NbTiS2Se2 (P3m1)

This crystal was built from WReS2Se2 (P3m1; itself made from WSe2 by substitution) by replacing W by Sn, then replacing Sn by Ta, then replacing Ta by Nb, then replacing Re by Ti.

The geometry is from r2SCAN+rVV10 (VASP, 450 eV cutoff) under symmetry constraints. Values from rev-vdW-DF2 (VASP) follow a separate relaxation.

Computing times, on virtual CPUs of a shared Intel Xeon server
Method | k-points | One run
r2SCAN+rVV10 (VASP) | 13×13×3 | 3.6 min on 2 CPUs
rev-vdW-DF2 (VASP) | 13×13×3 | 2.2 min on 1 CPU
rSCAN (VASP) | 13×13×3 | 3.9 min on 1 CPU
One run is the wall time to compute the 6-atom cell from scratch, at fixed geometry with those k-points, plus any analysis of its bands, orbitals and charges, which differs between methods.

The formation energy's elemental references include the S8 molecule. The density of states is a broadened average over interpolated bands, and can be 20% or more from the value at the Fermi level itself.

Trigonal, P3m1 (No. 156), with a = 3.407 Å, c = 12.528 Å
S 1b (1/3, 2/3, 0.3775), 1a (0, 0, 0.6173)
Se 1a (0, 0, 0.8735), 1b (1/3, 2/3, 0.1307)
Nb 1b (1/3, 2/3, 0.7366)
Ti 1a (0, 0, 0.2645)

Formation energy (eV/atom): r2SCAN+rVV10 gives −1.216, rev-vdW-DF2 gives −1.112
Volume per atom (Å³): r2SCAN+rVV10 gives 20.99, rev-vdW-DF2 gives 20.51
Density of states at E_F (states/eV per atom): r2SCAN+rVV10 gives 0.50, rev-vdW-DF2 gives 0.54

It has no band gap in r2SCAN+rVV10, and the states at the Fermi level are mainly Nb d.